SnReMoS6 (P3m1)

SnReMoS6 was derived from SnTaMoS6 (P3m1; itself made from SnS2 by substitution) by replacing Ta by Re.

r2SCAN+rVV10: meta-GGA DFT (VASP), gave the structure
HSE06: hybrid DFT (VASP), at the r2SCAN+rVV10 geometry

Computing times, on virtual CPUs of a shared AMD EPYC server
Method | k-points | One run
r2SCAN+rVV10 (VASP) | 10×10×2 | 5.3 min on 12 CPUs
TPSS (VASP) | 10×10×2 | 28 min on 4 CPUs
HSE06 (VASP) | 10×10×2 | 61 min on 16 CPUs
One run is the wall time to compute the 9-atom cell from scratch, at fixed geometry with those k-points, plus any analysis of its bands, orbitals and charges, which differs between methods. HSE06 (VASP) takes its exact exchange from every second k-point along each axis.

A machine-learned potential finds that this structure, once disturbed, distorts and gains at least 151 meV per atom. r2SCAN+rVV10 tends to overstate a metal's moments. The formation energy's elemental references include the S8 molecule. HSE06 tends to make a metal's bands too wide and its moments too large, so a GGA is often nearer to measurement. The density of states is a broadened average over interpolated bands, and can be 20% or more from the value at the Fermi level itself. The spins were started parallel, and another order may lie lower.

{"space_group": "P3m1 (No. 156)", "abc_angstrom": [3.428, 3.428, 17.295], "angles": [90, 90, 120], "sites": [["S", "1b", 0.3333, 0.6667, 0.088], ["S", "1c", 0.6667, 0.3333, 0.2569], ["S", "1b", 0.3333, 0.6667, 0.4243], ["S", "1c", 0.6667, 0.3333, 0.581], ["S", "1b", 0.3333, 0.6667, 0.7404], ["S", "1c", 0.6667, 0.3333, 0.9093], ["Mo", "1a", 0, 0, 0.3406], ["Sn", "1a", 0, 0, 0.9987], ["Re", "1a", 0, 0, 0.6608]]}

Property | Method and value
Formation energy (eV/atom) | r2SCAN+rVV10 gives −0.477
Spin moment per atom (μB) | r2SCAN+rVV10 gives 0.09, HSE06 gives 0.10
Volume per atom (Å³) | r2SCAN+rVV10 gives 19.55
Density of states at E_F (states/eV per atom) | r2SCAN+rVV10 gives 0.39, HSE06 gives 0.12

It has no band gap in r2SCAN+rVV10, and the states at the Fermi level are mainly Re d, Mo d and S p. It has none in HSE06 either.